Crystal record: Ba4Cu (Fdd2)

This crystal was modelled from Ba4Ni (Fdd2) by replacing Ni by Cu.

How was it computed?
We optimised the atoms and lattice with plane-wave r2SCAN in VASP, keeping the symmetry. For comparison we relaxed it with PBEsol (VASP) and the machine-learned potential MACE-MPA-0.

Computing times, on virtual CPUs of a shared AMD EPYC server
Method | k-points | One run
r2SCAN (VASP) | 5×5×5 | not given
r2SCAN (GPAW) | 5×5×5 | 1.7 h on 8 CPUs
PBEsol (VASP) | 5×5×5 | not given
HSE06 (VASP) | 3×3×3 | not given
MACE-MPA-0 | n/a | under 1 s on 1 CPU
One run is the wall time to compute the 10-atom cell from scratch, at fixed geometry with those k-points, plus any analysis of its bands, orbitals and charges, which differs between methods.

What does the calculation predict?
Property | r2SCAN | PBEsol | MACE-MPA-0
Formation energy (eV/atom) | 0.028 | 0.032 | 0.017
Volume per atom (Å³) | 55.36 | 50.20 | 54.67
Bulk modulus (GPa) | n/a | n/a | 9

It has no band gap in r2SCAN.

What is known of its stability?
At 0 K, MACE-MPA-0 finds no imaginary vibration in a supercell of 20 atoms. In r2SCAN it is unstable against its elements.

Where are the atoms?
data_Ba4Cu
_symmetry_space_group_name_H-M 'Fdd2'
_symmetry_Int_Tables_number 43
_cell_length_a 15.147
_cell_length_b 15.77
_cell_length_c 9.27
_cell_angle_alpha 90
_cell_angle_beta 90
_cell_angle_gamma 90
loop_
_atom_site_label
_atom_site_fract_x
_atom_site_fract_y
_atom_site_fract_z
Cu1 0 0 0.2361
Ba1 0.1275 0.3343 0.2465
Ba2 0.1206 0.0869 0.4867